Relaxed structures: MgZnAl

In MgZnAl, every Zn atom was replaced by Cu, Ga or In. Each began in the structure of MgZnAl, and the atoms and the lattice relaxed within its symmetry.

MgZnAl (Imma), relaxed in PBEsol (our DFT code):
{"group": "Imma", "cell": {"a": 5.203, "b": 5.449, "c": 7.312}, "sites": [["Al", "4a", 0, 0, 0], ["Mg", "4e", 0, 0.25, 0.3773], ["Zn", "4d", 0.25, 0.25, 0.75]]}

MgZnAl (Imma), relaxed in AM05 (VASP):
{"group": "Imma", "cell": {"a": 5.206, "b": 5.443, "c": 7.328}, "sites": [["Al", "4a", 0, 0, 0], ["Mg", "4e", 0, 0.25, 0.377], ["Zn", "4d", 0.25, 0.25, 0.75]]}

MgZnAl (Imma), relaxed in r2SCAN-L (VASP):
{"group": "Imma", "cell": {"a": 5.187, "b": 5.428, "c": 7.293}, "sites": [["Al", "4a", 0, 0, 0], ["Mg", "4e", 0, 0.25, 0.3765], ["Zn", "4d", 0.25, 0.25, 0.75]]}

MgZnAl (Imma), relaxed in r2SCAN+SOC (our DFT code):
{"group": "Imma", "cell": {"a": 5.208, "b": 5.436, "c": 7.32}, "sites": [["Al", "4a", 0, 0, 0], ["Mg", "4e", 0, 0.25, 0.3769], ["Zn", "4d", 0.25, 0.25, 0.75]]}

MgZnAl (Imma), relaxed in HISS (our DFT code):
{"group": "Imma", "cell": {"a": 5.285, "b": 5.385, "c": 7.466}, "sites": [["Al", "4a", 0, 0, 0], ["Mg", "4e", 0, 0.25, 0.3758], ["Zn", "4d", 0.25, 0.25, 0.75]]}

MgZnAl (Imma), relaxed in HSE06 (our DFT code):
{"group": "Imma", "cell": {"a": 5.305, "b": 5.398, "c": 7.483}, "sites": [["Al", "4a", 0, 0, 0], ["Mg", "4e", 0, 0.25, 0.3756], ["Zn", "4d", 0.25, 0.25, 0.75]]}

MgCuAl (Imma), relaxed in PBEsol (our DFT code):
{"group": "Imma", "cell": {"a": 5.117, "b": 5.22, "c": 6.963}, "sites": [["Al", "4a", 0, 0, 0], ["Cu", "4d", 0.25, 0.25, 0.75], ["Mg", "4e", 0, 0.25, 0.3827]]}

MgCuAl (Imma), relaxed in AM05 (VASP):
{"group": "Imma", "cell": {"a": 5.12, "b": 5.221, "c": 6.983}, "sites": [["Al", "4a", 0, 0, 0], ["Cu", "4d", 0.25, 0.25, 0.75], ["Mg", "4e", 0, 0.25, 0.382]]}

MgCuAl (Imma), relaxed in r2SCAN-L (VASP):
{"group": "Imma", "cell": {"a": 5.113, "b": 5.19, "c": 6.988}, "sites": [["Al", "4a", 0, 0, 0], ["Cu", "4d", 0.25, 0.25, 0.75], ["Mg", "4e", 0, 0.25, 0.3806]]}

MgCuAl (Imma), relaxed in r2SCAN+SOC (our DFT code):
{"group": "Imma", "cell": {"a": 5.126, "b": 5.21, "c": 6.992}, "sites": [["Al", "4a", 0, 0, 0], ["Cu", "4d", 0.25, 0.25, 0.75], ["Mg", "4e", 0, 0.25, 0.3817]]}

MgCuAl (Imma), relaxed in HISS (our DFT code):
{"group": "Imma", "cell": {"a": 5.175, "b": 5.206, "c": 7.062}, "sites": [["Al", "4a", 0, 0, 0], ["Cu", "4d", 0.25, 0.25, 0.75], ["Mg", "4e", 0, 0.25, 0.38]]}

MgCuAl (Imma), relaxed in HSE06 (our DFT code):
{"group": "Imma", "cell": {"a": 5.178, "b": 5.22, "c": 7.068}, "sites": [["Al", "4a", 0, 0, 0], ["Cu", "4d", 0.25, 0.25, 0.75], ["Mg", "4e", 0, 0.25, 0.3803]]}

MgGaAl (Imma), relaxed in PBEsol (our DFT code):
{"group": "Imma", "cell": {"a": 5.381, "b": 5.435, "c": 7.507}, "sites": [["Al", "4d", 0.25, 0.25, 0.75], ["Ga", "4b", 0, 0, 0.5], ["Mg", "4e", 0, 0.25, 0.1221]]}

MgGaAl (Imma), relaxed in r2SCAN-L (VASP):
{"group": "Imma", "cell": {"a": 5.357, "b": 5.38, "c": 7.475}, "sites": [["Al", "4d", 0.25, 0.25, 0.75], ["Ga", "4b", 0, 0, 0.5], ["Mg", "4e", 0, 0.25, 0.1198]]}

MgGaAl (Imma), relaxed in r2SCAN+SOC (our DFT code):
{"group": "Imma", "cell": {"a": 5.379, "b": 5.402, "c": 7.505}, "sites": [["Al", "4d", 0.25, 0.25, 0.75], ["Ga", "4b", 0, 0, 0.5], ["Mg", "4e", 0, 0.25, 0.1211]]}

MgGaAl (Imma), relaxed in HISS (our DFT code):
{"group": "Imma", "cell": {"a": 5.399, "b": 5.417, "c": 7.549}, "sites": [["Al", "4d", 0.25, 0.25, 0.75], ["Ga", "4b", 0, 0, 0.5], ["Mg", "4e", 0, 0.25, 0.1215]]}

MgGaAl (Imma), relaxed in HSE06 (our DFT code):
{"group": "Imma", "cell": {"a": 5.413, "b": 5.45, "c": 7.57}, "sites": [["Al", "4d", 0.25, 0.25, 0.75], ["Ga", "4b", 0, 0, 0.5], ["Mg", "4e", 0, 0.25, 0.1217]]}

MgGaAl (Imma), relaxed in AM05 (SIESTA):
{"group": "Imma", "cell": {"a": 5.387, "b": 5.443, "c": 7.538}, "sites": [["Al", "4d", 0.25, 0.25, 0.75], ["Ga", "4b", 0, 0, 0.5], ["Mg", "4e", 0, 0.25, 0.1219]]}

MgInAl (Imma), unstable to distortion according to a learned potential, relaxed in PBEsol (our DFT code):
{"group": "Imma", "cell": {"a": 5.29, "b": 6.802, "c": 7.378}, "sites": [["Al", "4d", 0.25, 0.25, 0.75], ["In", "4b", 0, 0, 0.5], ["Mg", "4e", 0, 0.25, 0.1185]]}

MgInAl (Imma), unstable to distortion according to a learned potential, relaxed in r2SCAN+SOC (our DFT code):
{"group": "Imma", "cell": {"a": 5.255, "b": 6.898, "c": 7.382}, "sites": [["Al", "4d", 0.25, 0.25, 0.75], ["In", "4b", 0, 0, 0.5], ["Mg", "4e", 0, 0.25, 0.1179]]}

MgInAl (Imma), unstable to distortion according to a learned potential, relaxed in HISS (our DFT code):
{"group": "Imma", "cell": {"a": 5.323, "b": 6.642, "c": 7.552}, "sites": [["Al", "4d", 0.25, 0.25, 0.75], ["In", "4b", 0, 0, 0.5], ["Mg", "4e", 0, 0.25, 0.1152]]}

MgInAl (Imma), unstable to distortion according to a learned potential, relaxed in HSE06 (our DFT code):
{"group": "Imma", "cell": {"a": 5.336, "b": 6.721, "c": 7.527}, "sites": [["Al", "4d", 0.25, 0.25, 0.75], ["In", "4b", 0, 0, 0.5], ["Mg", "4e", 0, 0.25, 0.1158]]}

MgInAl (Imma), unstable to distortion according to a learned potential, relaxed in AM05 (SIESTA):
{"group": "Imma", "cell": {"a": 5.288, "b": 6.793, "c": 7.419}, "sites": [["Al", "4d", 0.25, 0.25, 0.75], ["In", "4b", 0, 0, 0.5], ["Mg", "4e", 0, 0.25, 0.1184]]}
